HfVAl2N2 (Amm2)

HfVAl2N2 was modelled from TiVMo2N2 (Amm2; itself made from Ti2N by substitution) by replacing Ti by Hf, then replacing Mo by Al.

Structure relaxed by PBEsol in our DFT code. Relaxed separately: the hybrid HSE06 (our DFT code) and the machine-learned potential MACE-MPA-0.

Computing times, on virtual CPUs of a shared AMD EPYC server
Method | k-points | One run
PBEsol (our DFT code) | 13×8×8 | 57 s on 1 CPU
v2-sregTM (VASP) | 13×8×8 | not given
r2SCAN (VASP) | 13×8×8 | not given
HSE06 (our DFT code) | 11×7×7 | 63 s on 4 CPUs
RPA@r2SCAN (VASP) | n/a | not given
MACE-MPA-0 | n/a | under 1 s on 1 CPU
PBEsol+DMFT (w2dynamics) | 14×8×8 | not given
One run is the wall time to compute the 6-atom cell from scratch, at fixed geometry with those k-points, plus any analysis of its bands, orbitals and charges, which differs between methods. The RPA's time for a cell covers about twenty starts of its program, on the primitive cell and several k-meshes, which count as one run. DMFT's k-points and times are for primitive cells, which can have fewer atoms, and one run covers its bands and all the iterations of its loop.

A machine-learned potential finds that this structure, once disturbed, distorts and gains at least 121 meV per atom. HSE06 tends to make a metal's bands too wide and its moments too large, so a GGA is often nearer to measurement. The density of states is a broadened average over interpolated bands, and can be 20% or more from the value at the Fermi level itself.

The crystal is orthorhombic (Amm2). Its primitive cell in fractional coordinates:
a, b, c = 2.983, 4.958, 4.958 Å; α, β, γ = 90.76°, 90°, 90°
N 0.5 0.4778 0.4778
N 0 0.0179 0.0179
Hf 0 0.7095 0.7095
V 0 0.2954 0.2954
Al 0.5 0.7931 0.2063
Al 0.5 0.2063 0.7931

At 0 K, MACE-MPA-0 finds it unstable, with imaginary vibration at the zone centre (down to 88i cm⁻¹). The RPA's numerical error is about 5 meV per atom in a crystal with a clear gap and 15 in one without, or at times three times that, so it doesn't resolve smaller differences. In RPA@r2SCAN (VASP), at the PBEsol geometry and so with some strain energy, this crystal's formation energy from the elements is −0.498 eV/atom.

Property | PBEsol | HSE06 | MACE-MPA-0
Formation energy (eV/atom) | −0.607 | −0.479 | −0.592
Volume per atom (Å³) | 12.22 | 12.27 | 11.94
Density of states at E_F (states/eV per atom) | 0.57 | 0.42 | n/a

It has no band gap in PBEsol. It has none in HSE06 either. The hybrid HSE06 in the program VASP has no result, as it failed a test of convergence. Dynamical mean-field theory (PBEsol+DMFT in w2dynamics; U = 5.8 eV and J = 0.64 eV on V d; a static U of 6 eV on N p) describes the paramagnet at 600 K. Such results depend on U and J, and some true Mott insulators stay metals. The paramagnet is a Fermi liquid. It has a mass enhancement of 1.4 and no large unscreened d moment.